Computed properties of TiWCN (I41md)

The starting structure is that of TiNbN2 (I4_1/amd), with half of the N replaced by C and Nb replaced by W in one ordered arrangement.

How was it computed?
We optimised the atoms and lattice with plane-wave r2SCAN in our DFT code, keeping the symmetry. For comparison we relaxed it with the hybrid HSE06 (our DFT code), PBEsol (our DFT code) and the machine-learned potential PET-OMat-S.

Computing times, on virtual CPUs of a shared AMD EPYC server
Method | k-points | One run
r2SCAN (our DFT code) | 11×11×11 | 51 s on 1 CPU
r2SCAN (VASP) | 11×11×11 | not given
PBEsol (our DFT code) | 11×11×11 | 53 s on 1 CPU
r2SCAN+SOC (our DFT code) | 11×11×11 | 1.8 min on 1 CPU
HSE06 (our DFT code) | 9×9×9 | 52 s on 6 CPUs
PET-OMat-S | n/a | under 1 s on 1 CPU
PBEsol+DMFT (w2dynamics) | 12×12×12 | not given
One run is the wall time to compute the 8-atom cell from scratch, at fixed geometry with those k-points, plus any analysis of its bands, orbitals and charges, which differs between methods. DMFT's k-points and times are for primitive cells, which can have fewer atoms, and one run covers its bands and all the iterations of its loop.

The formation energy's elemental references include diamond-cubic C. HSE06 tends to make a metal's bands too wide and its moments too large, so a GGA is often nearer to measurement. The density of states is a broadened average over interpolated bands, and can be 20% or more from the value at the Fermi level itself.

Where are the atoms?
data_TiWCN
_symmetry_space_group_name_H-M 'I41md'
_symmetry_Int_Tables_number 109
_cell_length_a 4.291
_cell_length_b 4.291
_cell_length_c 8.705
_cell_angle_alpha 90
_cell_angle_beta 90
_cell_angle_gamma 90
loop_
_atom_site_label
_atom_site_fract_x
_atom_site_fract_y
_atom_site_fract_z
C1 0 0 0.2517
N1 0 0 0.7422
Ti1 0 0 0.4934
W1 0 0 0.0127

What does the calculation predict?
Property | r2SCAN | HSE06 | PBEsol | PET-OMat-S
Formation energy (eV/atom) | −0.768 | −0.677 | −0.783 | −0.676
Volume per atom (Å³) | 10.02 | 9.87 | 9.82 | 10.21
Bulk modulus (GPa) | n/a | n/a | 329 | 279
Density of states at E_F (states/eV per atom) | 0.49 | 0.40 | 0.48 | n/a
Shear modulus (GPa) | n/a | n/a | 176 | 135
Debye temperature from elasticity (K) | n/a | n/a | 622 | 550
Highest phonon at Γ (cm⁻¹) | n/a | 706 | 687 | 680

It has no band gap in r2SCAN, and the states at the Fermi level are mainly W d and Ti d. It has none in HSE06 either. Dynamical mean-field theory (PBEsol+DMFT in w2dynamics; U = 4.6 eV and J = 0.57 eV on Ti d; a static U of 6 eV on N p) describes the paramagnet at 600 K. Such results depend on U and J, and some true Mott insulators stay metals. The paramagnet is a Fermi liquid. It has a mass enhancement of 1.1 and no large unscreened d moment.

What is known of its stability?
At 0 K, HSE06 finds no imaginary vibration at the zone centre, though PET-OMat-S finds a vibration that is very soft or unstable.